Relaxed structures: Ti3CrN4

In Ti3CrN4, every Ti atom was replaced by Zr, Ru or Hf. Each began in the structure of Ti3CrN4, and the atoms and the lattice relaxed within its symmetry.

Zr3CrN4 (R-3m), spin-polarized, relaxed in PBEsol (VASP):
{"group": "R-3m", "cell": {"a": 3.179, "c": 29.912}, "sites": [["Cr", "3b", 0, 0, 0.5], ["N", "6c", 0, 0, 0.1318], ["N", "6c", 0, 0, 0.3786], ["Zr", "3a", 0, 0, 0], ["Zr", "6c", 0, 0, 0.2442]]}

Ru3CrN4 (R-3m), held on the lattice of Ti3CrN4, spin-polarized, relaxed in PBEsol (VASP) (doubtful):
{"group": "R-3m", "cell": {"a": 2.974, "c": 28.417}, "sites": [["Cr", "3b", 0, 0, 0.5], ["N", "6c", 0, 0, 0.1283], ["N", "6c", 0, 0, 0.376], ["Ru", "3a", 0, 0, 0], ["Ru", "6c", 0, 0, 0.2434]]}
